Relaxed structures: GeSi2N4

The amount of In in GeSi2N4 was varied, by putting it in place of one Si atom in cells of 28 and 14 atoms. In each cell the atoms and the lattice relaxed.

In substituting for Si in GeSi2N4 (I-42d), 12.5% In, spin-polarized, relaxed in PBE (VASP):
28
Lattice="6.6231 0 0.0338 0 6.7802 0 0.0346 0 6.7599" pbc="T T T"
N 5.168 3.662 0.641
Si 2.545 1.625 0.909
N 1.519 2.988 0.881
Si 4.201 5.145 0.869
N 1.537 0.169 1.088
N 5.179 6.558 1.169
Ge 6.628 3.338 1.843
N 3.62 1.797 2.271
N 3.111 4.922 2.261
Si 1.669 5.919 2.543
Si 4.98 0.778 2.56
N 0.227 4.922 2.826
N 6.341 1.797 2.85
Ge 3.333 3.338 3.278
N 1.801 0.169 3.999
N 4.782 6.558 3.952
Si 0.793 1.625 4.177
N 1.819 2.988 4.206
Si 5.759 5.145 4.252
N 4.793 3.662 4.48
Ge 3.361 0.09 5.093
N 6.424 1.618 5.697
N 0.03 5.409 5.657
Si 4.998 2.653 5.94
In 1.686 4.147 5.923
N 3.572 1.618 6.184
N 3.342 5.409 6.19
Ge 6.634 0.09 6.787

In substituting for Si in GeSi2N4 (I-42d), 25% In, spin-polarized, relaxed in PBE (VASP):
14
Lattice="3.3121 -3.4707 -3.4157 -3.383 3.4707 -3.4853 3.383 3.4707 3.4853" pbc="T T T"
Si 1.629 -0.826 -4.296
N -0.157 2.04 -3.972
N 1.815 0.221 -2.824
Si 0.846 1.728 -2.62
N 1.887 3.073 -2.51
N -1.868 3.692 -2.351
Ge 3.33 0.034 -1.581
N -0.228 1.618 -1.162
N 0.104 5.511 -1.204
In 1.665 4.222 -0.845
N 3.558 1.618 -0.529
Ge 0 0.034 -0.109
N 1.443 3.073 0.82
Si 2.484 1.728 0.93
